Relaxed structures: Zr3N4

In Zr3N4, a fraction x of the Zr atoms was replaced by Ge. Every composition used one cell of 14 atoms with 6 of these sites, and the atoms and the lattice relaxed.

Zr3N4 (I-43d), relaxed in HSE06 (VASP):
{"group": "I-43d", "cell": {"a": 6.738}, "sites": [["N", "16c", 0.0664, 0.4336, 0.5664], ["Zr", "12b", 0, 0.25, 0.875]]}

Zr3N4 (I-43d), relaxed in TM (VASP):
{"group": "I-43d", "cell": {"a": 6.745}, "sites": [["N", "16c", 0.0705, 0.4295, 0.5705], ["Zr", "12b", 0, 0.25, 0.875]]}

Zr5GeN8 (I-4), unstable to distortion according to a learned potential, relaxed in PBEsol (Quantum ESPRESSO):
{"group": "I-4", "cell": {"a": 6.636, "c": 6.865}, "sites": [["Ge", "2b", 0, 0, 0.5], ["N", "8g", 0.0503, 0.7027, 0.4459], ["N", "8g", 0.0724, 0.8085, 0.8232], ["Zr", "2d", 0, 0.5, 0.75], ["Zr", "8g", 0.1284, 0.7574, 0.1314]]}

Zr5GeN8 (I-4), unstable to distortion according to a learned potential, relaxed in r2SCAN (VASP):
{"group": "I-4", "cell": {"a": 6.753, "c": 6.967}, "sites": [["Ge", "2b", 0, 0, 0.5], ["N", "8g", 0.0434, 0.7157, 0.435], ["N", "8g", 0.0657, 0.7984, 0.8321], ["Zr", "2d", 0, 0.5, 0.75], ["Zr", "8g", 0.1334, 0.7588, 0.132]]}

Zr5GeN8 (I-4), unstable to distortion according to a learned potential, relaxed in TM (VASP):
{"group": "I-4", "cell": {"a": 6.673, "c": 6.902}, "sites": [["Ge", "2b", 0, 0, 0.5], ["N", "8g", 0.0504, 0.7029, 0.4461], ["N", "8g", 0.0722, 0.8085, 0.823], ["Zr", "2d", 0, 0.5, 0.75], ["Zr", "8g", 0.1284, 0.7575, 0.1314]]}

ZrGe2N4 (I-42d), unstable to distortion according to a learned potential, relaxed in PBEsol (Quantum ESPRESSO):
{"group": "I-42d", "cell": {"a": 7.308, "c": 6.077}, "sites": [["Ge", "8d", 0.0921, 0.25, 0.125], ["N", "16e", 0.0355, 0.7256, 0.3909], ["Zr", "4b", 0, 0, 0.5]]}

ZrGe2N4 (I-42d), unstable to distortion according to a learned potential, relaxed in r2SCAN (VASP):
{"group": "I-42d", "cell": {"a": 7.324, "c": 6.14}, "sites": [["Ge", "8d", 0.0929, 0.25, 0.125], ["N", "16e", 0.0372, 0.728, 0.3861], ["Zr", "4b", 0, 0, 0.5]]}

ZrGe5N8 (I-4), relaxed in PBEsol (Quantum ESPRESSO):
{"group": "I-4", "cell": {"a": 6.978, "c": 6.909}, "sites": [["Ge", "2c", 0, 0.5, 0.25], ["Ge", "8g", 0.113, 0.7464, 0.8779], ["N", "8g", 0.0314, 0.2708, 0.1066], ["N", "8g", 0.0317, 0.2414, 0.6565], ["Zr", "2b", 0, 0, 0.5]]}

Ge3N4 (I-43d), relaxed in HSE06 (VASP):
{"group": "I-43d", "cell": {"a": 6.79}, "sites": [["Ge", "12b", 0, 0.25, 0.875], ["N", "16c", 0.0278, 0.0278, 0.0278]]}

Ge3N4 (I-43d), relaxed in TM (VASP):
{"group": "I-43d", "cell": {"a": 6.803}, "sites": [["Ge", "12b", 0, 0.25, 0.875], ["N", "16c", 0.0236, 0.0236, 0.0236]]}
